Crystal record: HgTiSb2 (R3m)

This crystal was built from CdTiSb2 (R3m; itself made from AlSb by substitution) by replacing Cd by Hg.

The geometry is from PBEsol (VASP, 450 eV cutoff) under symmetry constraints. Values from the machine-learned potential PET-OMat-S follow a separate relaxation.

Computing times, on virtual CPUs of a shared server
Method | k-points | One run
PBEsol (VASP) | 10×10×10 | 1.9 min on 1 CPU
SCAN (VASP) | 10×10×10 | 3.2 min on 2 CPUs
PET-OMat-S | n/a | under 1 s on 1 CPU
One run is the wall time to compute the 4-atom cell from scratch, at fixed geometry with those k-points, plus any analysis of its bands, orbitals and charges, which differs between methods.

A machine-learned potential finds that this structure, once disturbed, distorts and gains at least 149 meV per atom. The density of states is a broadened average over interpolated bands, and can be 20% or more from the value at the Fermi level itself. The orbitals' densities at the program's own Fermi level add up to more than the PBEsol density of states. Two such values in three are over 10% too low, and some by half. The Fermi velocity is from interpolated bands, which at times puts it 10 to 20% too low.

data_HgTiSb2
_symmetry_space_group_name_H-M 'R3m'
_symmetry_Int_Tables_number 160
_cell_length_a 4.413
_cell_length_b 4.413
_cell_length_c 17.955
_cell_angle_alpha 90
_cell_angle_beta 90
_cell_angle_gamma 120
loop_
_atom_site_label
_atom_site_fract_x
_atom_site_fract_y
_atom_site_fract_z
Ti1 0 0 0.9464
Hg1 0 0 0.5151
Sb1 0 0 0.6695
Sb2 0 0 0.1189

Property | PBEsol | PET-OMat-S
Formation energy (eV/atom) | 0.093 | 0.131
Volume per atom (Å³) | 25.24 | 26.69
Bulk modulus (GPa) | n/a | 42
Density of states at E_F (states/eV per atom) | 0.40 | n/a
Mean Fermi velocity (10⁵ m/s) | 2.7 | n/a

It has no band gap in PBEsol, and the states at the Fermi level are mainly Ti d.

At 0 K, PET-OMat-S finds it unstable, with imaginary vibration in a supercell of 32 atoms (down to 31i cm⁻¹). In PBEsol it is unstable against its elements.